Computed properties of BaFe2SbAs (I4mm)

This crystal was derived from BaMn2PAs (I4mm) by replacing P by Sb, then replacing Mn by Fe.

Method
Structure relaxed by PBEsol in our DFT code. Relaxed separately: the hybrid HSE06 (our DFT code) and the machine-learned potential PET-OMat-S.

Computing times, on virtual CPUs of a shared AMD EPYC server
Method | k-points | One run
PBEsol (our DFT code) | 9×9×9 | 40 s on 1 CPU
r2SCAN (VASP) | 9×9×9 | not given
HSE06 (our DFT code) | 7×7×7 | 66 s on 4 CPUs
PET-OMat-S | n/a | under 1 s on 1 CPU
PBEsol+DMFT (w2dynamics) | 10×10×10 | not given
One run is the wall time to compute the 5-atom cell from scratch, at fixed geometry with those k-points, plus any analysis of its bands, orbitals and charges, which differs between methods. DMFT's k-points and times are for primitive cells, which can have fewer atoms, and one run covers its bands and all the iterations of its loop.

The properties listed below are for a state with no moment on Fe. HSE06 tends to make a metal's bands too wide and its moments too large, so a GGA is often nearer to measurement. The density of states is a broadened average over interpolated bands, and can be 20% or more from the value at the Fermi level itself. A review of the runs doubts the formation energy, volume per atom, density of states, bulk modulus and shear modulus from HSE06 (our DFT code), as a missing or small moment may come from starting with too little spin, or none.

Structure
data_BaFe2SbAs
_symmetry_space_group_name_H-M 'I4mm'
_symmetry_Int_Tables_number 107
_cell_length_a 4.016
_cell_length_b 4.016
_cell_length_c 12.759
_cell_angle_alpha 90
_cell_angle_beta 90
_cell_angle_gamma 90
loop_
_atom_site_label
_atom_site_fract_x
_atom_site_fract_y
_atom_site_fract_z
Sb1 0 0 0.358
Fe1 0 0.5 0.2458
As1 0 0 0.6601
Ba1 0 0 0.0177

Stability
At 0 K, PBEsol finds no imaginary vibration at the zone centre.

Properties
Property | Method and value
Formation energy (eV/atom) | PBEsol gives −0.417, HSE06 gives 0.151, PET-OMat-S gives −0.369
Volume per atom (Å³) | PBEsol gives 20.58, HSE06 gives 20.89, PET-OMat-S gives 22.22
Bulk modulus (GPa) | PBEsol gives 74, HSE06 gives 69, PET-OMat-S gives 53
Density of states at E_F (states/eV per atom) | PBEsol gives 0.78, HSE06 gives 0.32
Shear modulus (GPa) | PBEsol gives 36, HSE06 gives 41, PET-OMat-S gives 24
Debye temperature from elasticity (K) | PBEsol gives 271, HSE06 gives 289, PET-OMat-S gives 223

It has no band gap in PBEsol, and the states at the Fermi level are mainly Fe d. It has none in HSE06 either. rMS-RPBEl in the program VASP has no result, as it relaxes the parent to another structure. OFR2 in the program VASP has no result, as it failed a test of convergence. Dynamical mean-field theory (PBEsol+DMFT in w2dynamics; U = 6.6 eV and J = 0.82 eV on Fe d; a static U of 2 eV on As p and 2 eV on Sb p) describes the paramagnet at 600 K. Such results depend on U and J, and some true Mott insulators stay metals. The paramagnet is a Fermi liquid. It has a mass enhancement of 1.7 and no large unscreened d moment.